Computed properties of Fe3NiSi8 (Pmmm)

Fe3NiSi8 was derived from Co3NiSi8 (Pmmm; itself made from CoSi2 by substitution) by replacing Co by Fe.

Method
VASP relaxed the cell in PBEsol, with PBE PAW potentials (Si, Fe, Ni), a 450 eV cutoff, Gaussian smearing of 0.1 eV. A copy was also relaxed with the machine-learned potential MACE-MPA-0.

Computing times, on virtual CPUs of a shared server
Method | k-points | One run
PBEsol (VASP) | 9×6×5 | 3.7 min on 2 CPUs
LAK (VASP) | 9×6×5 | 3.8 min on 12 CPUs
MACE-MPA-0 | n/a | under 1 s on 1 CPU
One run is the wall time to compute the 12-atom cell from scratch, at fixed geometry with those k-points, plus any analysis of its bands, orbitals and charges, which differs between methods.

The density of states is a broadened average over interpolated bands, and can be 20% or more from the value at the Fermi level itself. The properties listed below are for a state with no moment on Fe or Ni.

Properties
Property | PBEsol | MACE-MPA-0
Formation energy (eV/atom) | −0.436 | −0.338
Volume per atom (Å³) | 12.73 | 13.25
Bulk modulus (GPa) | n/a | 152
Density of states within 0.4 eV of E_F (states/eV per atom) | 0.58 | n/a

It has no band gap in PBEsol.

Stability
At 0 K, MACE-MPA-0 finds no imaginary vibration in a supercell of 48 atoms.

Structure
Orthorhombic, Pmmm (No. 47), with a = 3.748 Å, b = 5.408 Å, c = 7.536 Å
Si 2n (0, 0.254, 1/2), 2m (0, 0.241, 0), 4v (1/2, 0.248, 0.244)
Fe 2q (0, 0, 0.258), 1f (1/2, 1/2, 0)
Ni 1h (1/2, 1/2, 1/2)